Trigonal Li3Hf2ZrSe6 from first principles

Li3Hf2ZrSe6 was modelled from LiZrSe2 (P-3m1) by replacing 66.7% of the Zr by Hf in an ordered pattern.

How was it computed?
Structure relaxed by r2SCAN in our DFT code. Relaxed separately: the hybrid HSE06 (our DFT code) and PBEsol (our DFT code).

Computing times, on virtual CPUs of a shared AMD EPYC server
Method | k-points | One run
r2SCAN (our DFT code) | 5×5×5 | 67 s on 1 CPU
PBEsol (our DFT code) | 5×5×5 | 33 s on 1 CPU
SCAN+rVV10 (VASP) | 5×5×5 | not given
HSE06 (our DFT code) | 5×5×5 | 60 s on 6 CPUs
One run is the wall time to compute the 12-atom cell from scratch, at fixed geometry with those k-points, plus any analysis of its bands, orbitals and charges, which differs between methods.

HSE06 tends to make a metal's bands too wide and its moments too large, so a GGA is often nearer to measurement. The density of states is a broadened average over interpolated bands, and can be 20% or more from the value at the Fermi level itself.

Where are the atoms?
The crystal is trigonal (P-31m). Its primitive cell in extended XYZ format, in Å:
12
Lattice="0 -3.2282 5.5914 0 -3.2282 -5.5914 6.6375 0 0" pbc="T T T"
Li 0 0 0
Li 0 -3.228 -1.864
Li 0 -3.228 1.864
Se 1.671 -1.088 1.843
Se 1.671 -4.317 0.021
Se 1.671 -4.28 3.728
Se 4.967 -5.368 1.843
Se 4.967 -2.14 0.021
Se 4.967 -2.177 3.728
Hf 3.319 0 0
Hf 3.319 -3.228 1.864
Zr 3.319 -3.228 -1.864

What is known of its stability?
At 0 K, r2SCAN finds no imaginary vibration at the zone centre.

What does the calculation predict?
Property | r2SCAN | HSE06 | PBEsol
Formation energy (eV/atom) | −1.500 | −1.463 | −1.357
Volume per atom (Å³) | 19.97 | 19.73 | 19.19
Bulk modulus (GPa) | n/a | 57 | 58
Density of states within 0.4 eV of E_F (states/eV per atom) | 0.38 | 0.32 | 0.37
Shear modulus (GPa) | n/a | 39 | 40
Debye temperature from elasticity (K) | n/a | 297 | 300

It has no band gap in r2SCAN, and the states at the Fermi level are mainly Hf d and Zr d. It has none in HSE06 either.